Relaxed structures: CsAgBr2Cl

One point defect at a time was put into CsAgBr2Cl: Cl vacancy; Ag vacancy (next to 4 Br and 2 Cl). The perfect cell has 30 atoms. Its lattice was held, and the atoms relaxed.

CsAgBr2Cl (I4/mmm), relaxed in PBEsol (VASP):
{"group": "I4/mmm", "cell": {"a": 7.524, "c": 10.455}, "sites": [["Ag", "2a", 0, 0, 0], ["Ag", "2b", 0, 0, 0.5], ["Br", "8h", 0.241, 0.241, 0], ["Cl", "4e", 0, 0, 0.2701], ["Cs", "4d", 0, 0.5, 0.25]]}

CsAgBr2Cl (I4/mmm), relaxed in optPBE-vdW (VASP):
{"group": "I4/mmm", "cell": {"a": 7.722, "c": 10.768}, "sites": [["Ag", "2a", 0, 0, 0], ["Ag", "2b", 0, 0, 0.5], ["Br", "8h", 0.239, 0.239, 0], ["Cl", "4e", 0, 0, 0.2727], ["Cs", "4d", 0, 0.5, 0.25]]}

A neutral Cl vacancy in CsAgBr2Cl (I4/mmm), 30-atom cell, spin-polarized, relaxed in PBEsol (VASP):
29
Lattice="-7.5236 0 0 0 -7.5236 0 -3.7618 -3.7618 15.6831" pbc="T T T"
Ag -3.762 -3.762 0.025
Br -5.688 -5.688 0.072
Br -1.836 -5.688 0.072
Br -5.688 -1.836 0.072
Br -1.836 -1.836 0.072
Cs -3.762 -7.524 2.607
Cs -7.524 -3.762 2.607
Cl -3.762 -3.762 2.61
Br -5.689 -5.689 5.142
Br -1.834 -5.689 5.142
Br -5.689 -1.834 5.142
Br -1.834 -1.834 5.142
Ag -3.762 -3.762 5.188
Ag -7.524 -7.524 5.399
Cs -3.762 -7.524 7.833
Cs -7.524 -3.762 7.833
Cl -3.762 -3.762 7.776
Cl -7.524 -7.524 8.016
Br -9.406 -9.406 10.447
Br -5.641 -9.406 10.447
Br -9.406 -5.641 10.447
Br -5.641 -5.641 10.447
Ag -3.762 -3.762 10.359
Ag -7.524 -7.524 10.537
Cl -3.762 -3.762 12.885
Cl -7.524 -7.524 13.111
Cs -3.762 -7.524 13.063
Cs -7.524 -3.762 13.063
Ag -3.762 -3.762 15.497

A neutral Cl vacancy in CsAgBr2Cl (I4/mmm), 30-atom cell, spin-polarized, relaxed in LDA (SIESTA) (doubtful):
29
Lattice="-7.4434 0 0 0 -7.4434 0 -3.7217 -3.7217 15.2149" pbc="T T T"
Ag -3.722 -3.722 0.02
Br -5.62 -5.62 0.083
Br -1.824 -5.62 0.083
Br -5.62 -1.824 0.083
Br -1.824 -1.824 0.083
Cs -3.722 -7.443 2.53
Cs -7.443 -3.722 2.53
Cl -3.722 -3.722 2.529
Br -5.619 -5.619 4.976
Br -1.824 -5.619 4.976
Ag -3.722 -3.722 5.039
Br -5.619 -1.824 4.976
Br -1.824 -1.824 4.976
Ag -7.443 -7.443 5.169
Cs -3.722 -7.443 7.584
Cs -7.443 -3.722 7.584
Cl -3.722 -3.722 7.554
Cl -7.443 -7.443 7.735
Br -9.304 -9.304 10.135
Br -5.583 -9.304 10.135
Br -9.304 -5.583 10.135
Br -5.583 -5.583 10.135
Ag -3.722 -3.722 10.062
Ag -7.443 -7.443 10.209
Cl -3.722 -3.722 12.535
Cl -7.443 -7.443 12.718
Cs -3.722 -7.443 12.687
Cs -7.443 -3.722 12.687
Ag -3.722 -3.722 15.106

A neutral Ag vacancy (next to 4 Br and 2 Cl) in CsAgBr2Cl (I4/mmm), 30-atom cell, relaxed in PBEsol (VASP):
{"group": "I4/mmm", "cell": {"a": 7.524, "c": 31.366}, "sites": [["Ag", "2b", 0, 0, 0.5], ["Ag", "4e", 0, 0, 0.1686], ["Ag", "4e", 0, 0, 0.3291], ["Br", "8h", 0.233, 0.233, 0.5], ["Br", "16m", 0.2492, 0.2492, 0.17], ["Cl", "4e", 0, 0, 0.09], ["Cl", "4e", 0, 0, 0.2497], ["Cl", "4e", 0, 0, 0.4072], ["Cs", "4d", 0, 0.5, 0.25], ["Cs", "8g", 0, 0.5, 0.0838]]}

A neutral Ag vacancy (next to 4 Br and 2 Cl) in CsAgBr2Cl (I4/mmm), 30-atom cell, relaxed in optPBE-vdW (VASP):
{"group": "I4/mmm", "cell": {"a": 7.722, "c": 32.304}, "sites": [["Ag", "2b", 0, 0, 0.5], ["Ag", "4e", 0, 0, 0.1668], ["Ag", "4e", 0, 0, 0.3292], ["Br", "8h", 0.2328, 0.2328, 0.5], ["Br", "16m", 0.2454, 0.2454, 0.1695], ["Cl", "4e", 0, 0, 0.0868], ["Cl", "4e", 0, 0, 0.2518], ["Cl", "4e", 0, 0, 0.4056], ["Cs", "4d", 0, 0.5, 0.25], ["Cs", "8g", 0, 0.5, 0.0836]]}

A neutral Ag vacancy (next to 4 Br and 2 Cl) in CsAgBr2Cl (I4/mmm), 30-atom cell, relaxed in LDA (SIESTA):
{"group": "I4/mmm", "cell": {"a": 7.443, "c": 30.43}, "sites": [["Ag", "2b", 0, 0, 0.5], ["Ag", "4e", 0, 0, 0.1645], ["Ag", "4e", 0, 0, 0.3305], ["Br", "8h", 0.2398, 0.2398, 0.5], ["Br", "16m", 0.2491, 0.2491, 0.168], ["Cl", "4e", 0, 0, 0.083], ["Cl", "4e", 0, 0, 0.2489], ["Cl", "4e", 0, 0, 0.4109], ["Cs", "4d", 0, 0.5, 0.25], ["Cs", "8g", 0, 0.5, 0.0824]]}
